Crystal record: BaVP2O8 (C2/c)

The starting structure is that of SrTiP2O8 (C2/c), with Ti replaced by V, and Sr replaced by Ba.

VASP relaxed the atoms and the lattice in PBE+U, with PBE PAW potentials (O, P, V_pv, Ba_sv_GW), a 520 eV cutoff, Gaussian smearing of 0.05 eV, U = 3.25 eV on V d and 5×5×3 k-points along the computed cell's own vectors. r2SCAN was run once at that geometry, with no U, from the same starting spins. The spins are collinear and spin–orbit coupling is left out, so no moment has an orbital part. An atom's moment is the part within a sphere round it, so the atoms' moments needn't add up to the cell's. In a test, such moments on V to Ni lay typically 0.2 to 0.4 μB from measured ordered moments. In a test, a search of spin orders like the one below ended with antiparallel spins for three in four known antiferromagnets, and with parallel ones for seven in eight ferromagnets.

Computing times, on virtual CPUs of a shared Intel Xeon server
Method | k-points | Work | Runs | Total CPU time
PBE+U (VASP) | 5×5×3 | 1 cell of 24 atoms, relaxed | 3 | 4 h
r2SCAN (VASP) | 5×5×3 | 1 cell of 24 atoms, fixed geometry | 1 | 2.7 h
A total includes any relaxation, mostly from another method's geometry, and further runs for band edges, spin states, other properties or references, whose cells and meshes can differ.

The PBE+U formation energy is against the pure elements, each relaxed by the same method but with no U on V. It includes the fitted corrections of Wang et al. (2021) that the Materials Project uses: −0.687 eV for each O and −1.700 eV for each V. In a test on known compounds, such values lay typically 0.05 eV per atom from measured enthalpies, and over 0.18 in one case of ten. It doesn't show whether the crystal is stable against other compounds.

The crystal is monoclinic, C2/c (No. 15), with a = 17.155 Å, b = 5.245 Å, c = 8.294 Å, β = 114.4°. These and the sites are of the conventional cell, and the computed one has 24 atoms.

Element | Site | Position | Spin moment in PBE+U (μB) | Spin moment in r2SCAN (μB)
O | 8f | 0.1639, 0.0241, 0.3881 | 0.00 | 0.00
O | 8f | 0.3450, 0.0097, 0.1349 | 0.00 | 0.00
O | 8f | 0.2169, 0.2587, 0.1875 | −0.03 | −0.04
O | 8f | 0.0558, 0.2358, 0.1174 | 0.00 | −0.01
P | 8f | 0.1467, 0.2561, 0.2613 | 0.00 | 0.00
V | 4c | 1/4, 1/4, 0 | 1.03 | 1.02
Ba | 4e | 0, 0.2216, 3/4 | 0.00 | 0.00

Net spin moment of the 24-atom cell: PBE+U gives 2.00 μB, r2SCAN gives 2.00 μB
Formation energy: PBE+U gives −2.946 eV/atom
Volume: PBE+U gives 14.16 Å³ per atom

In PBE+U the state given has parallel spins, and a gap at the computed k-points. Its spins started with sizes of 3 μB on V. The crystal was first relaxed from a start with parallel spins, and one other pattern of signs was then tried at that geometry. The first state is the one given. The other had antiparallel spins that cancel, and lay within 1 meV per atom of V of it, above or below. So small a difference leaves the true order open. The relaxation kept the symmetry of the atoms and their starting spins. Any distortions of under 0.02 Å were then averaged out.